Relaxed structures: Ir3Ni2GeSi4

In Ir3Ni2GeSi4, every Ir atom was replaced by V, Pd or Pt. Each began in the structure of Ir3Ni2GeSi4, and the atoms and the lattice relaxed within its symmetry.

V3Ni2GeSi4 (Amm2), relaxed in PBEsol (VASP):
{"group": "Amm2", "cell": {"a": 3.385, "b": 3.482, "c": 21.032}, "sites": [["Ge", "2b", 0.5, 0, 0.6919], ["Ni", "2a", 0, 0, 0.3939], ["Ni", "2a", 0, 0, 0.8144], ["Si", "2b", 0.5, 0, 0.0875], ["Si", "2b", 0.5, 0, 0.3068], ["Si", "2b", 0.5, 0, 0.5022], ["Si", "2b", 0.5, 0, 0.8978], ["V", "2a", 0, 0, 0.2192], ["V", "2a", 0, 0, 0.5993], ["V", "2a", 0, 0, 0.9871]]}

Pd3Ni2GeSi4 (Amm2), unstable to distortion according to a learned potential, relaxed in PBEsol (VASP):
{"group": "Amm2", "cell": {"a": 2.779, "b": 3.672, "c": 27.706}, "sites": [["Ge", "2b", 0.5, 0, 0.6891], ["Ni", "2a", 0, 0, 0.3837], ["Ni", "2a", 0, 0, 0.8197], ["Pd", "2a", 0, 0, 0.238], ["Pd", "2a", 0, 0, 0.5788], ["Pd", "2a", 0, 0, 0.9665], ["Si", "2b", 0.5, 0, 0.1178], ["Si", "2b", 0.5, 0, 0.3104], ["Si", "2b", 0.5, 0, 0.505], ["Si", "2b", 0.5, 0, 0.8909]]}

Pt3Ni2GeSi4 (Amm2), unstable to distortion according to a learned potential, relaxed in PBEsol (VASP):
{"group": "Amm2", "cell": {"a": 2.723, "b": 3.656, "c": 28.962}, "sites": [["Ge", "2b", 0.5, 0, 0.6911], ["Ni", "2a", 0, 0, 0.3819], ["Ni", "2a", 0, 0, 0.8216], ["Pt", "2a", 0, 0, 0.2401], ["Pt", "2a", 0, 0, 0.5751], ["Pt", "2a", 0, 0, 0.9669], ["Si", "2b", 0.5, 0, 0.1171], ["Si", "2b", 0.5, 0, 0.3101], ["Si", "2b", 0.5, 0, 0.504], ["Si", "2b", 0.5, 0, 0.892]]}
